Hexagonal MnCoSi from first principles

The starting structure is a calculated one from the Open Quantum Materials Database.

The geometry is from PBEsol (VASP, 500 eV cutoff) under symmetry constraints. Single-point runs followed with the hybrid HSE06 (VASP). Values from the machine-learned potential MACE-MPA-0 follow a separate relaxation.

Computing times, on virtual CPUs of a shared Intel Xeon server
Method | k-points | One run
PBEsol (VASP) | 7×7×10 | not given
r2SCAN (GPAW) | 7×7×10 | 6 min on 8 CPUs
OFR2 (VASP) | 7×7×10 | not given
HSE06 (VASP) | 6×6×10 | not given
MACE-MPA-0 | n/a | under 1 s on 1 CPU
PBEsol+DMFT (w2dynamics) | 14×10×10 | not given
One run is the wall time to compute the 9-atom cell from scratch, at fixed geometry with those k-points, plus any analysis of its bands, orbitals and charges, which differs between methods. HSE06 (VASP) takes its exact exchange from every second k-point along each axis. DMFT's k-points and times are for primitive cells, which can have fewer atoms, and one run covers its bands and all the iterations of its loop.

The formation energy's elemental references include antiferromagnetic fcc Mn. HSE06 tends to make a metal's bands too wide and its moments too large, so a GGA is often nearer to measurement. Bulk MnCoSi was computed with parallel spins. At its relaxed geometry under PBEsol, the lower of two antiparallel starts ends within 15 meV per magnetic atom, so the true order is left open.

Property | PBEsol | HSE06 | MACE-MPA-0
Formation energy (eV/atom) | −0.463 | n/a | −0.462
Spin moment per atom (μB) | 1.10 | 1.39 | n/a
Volume per atom (Å³) | 11.46 | n/a | 11.80
Bulk modulus (GPa) | n/a | n/a | 157

It has no band gap in PBEsol, and the states at the Fermi level are mainly Mn d and Co d. It has none in HSE06 either. Dynamical mean-field theory (PBEsol+DMFT in w2dynamics; U = 7.3 eV and J = 0.88 eV on Co d; U = 6 eV and J = 0.76 eV on Mn d) describes the paramagnet at 600 K. Such results depend on U and J. The paramagnet is a bad metal, in which d electrons of Mn scatter too strongly to form quasiparticles, so it has no mass enhancement. It has unscreened d moments of up to 2.6 μB.

A sample of this composition has been made, with a cell that fits Pnma (Barcza et al., 2013).

At 0 K, MACE-MPA-0 finds no imaginary vibration in a supercell of 18 atoms.

The crystal is hexagonal (P-62m). Its primitive cell in JSON:
{"lattice_angstrom": [[5.8493, 0.0, 0.0], [-2.9247, 5.0657, 0.0], [0.0, 0.0, 3.4814]], "species": ["Si", "Si", "Si", "Mn", "Mn", "Mn", "Co", "Co", "Co"], "fractional": [[0.0, 0.0, 0.0], [0.3333, 0.6667, 0.5], [0.6667, 0.3333, 0.5], [0.42, 0.0, 0.0], [0.58, 0.58, 0.0], [0.0, 0.42, 0.0], [0.7522, 0.0, 0.5], [0.2478, 0.2478, 0.5], [0.0, 0.7522, 0.5]]}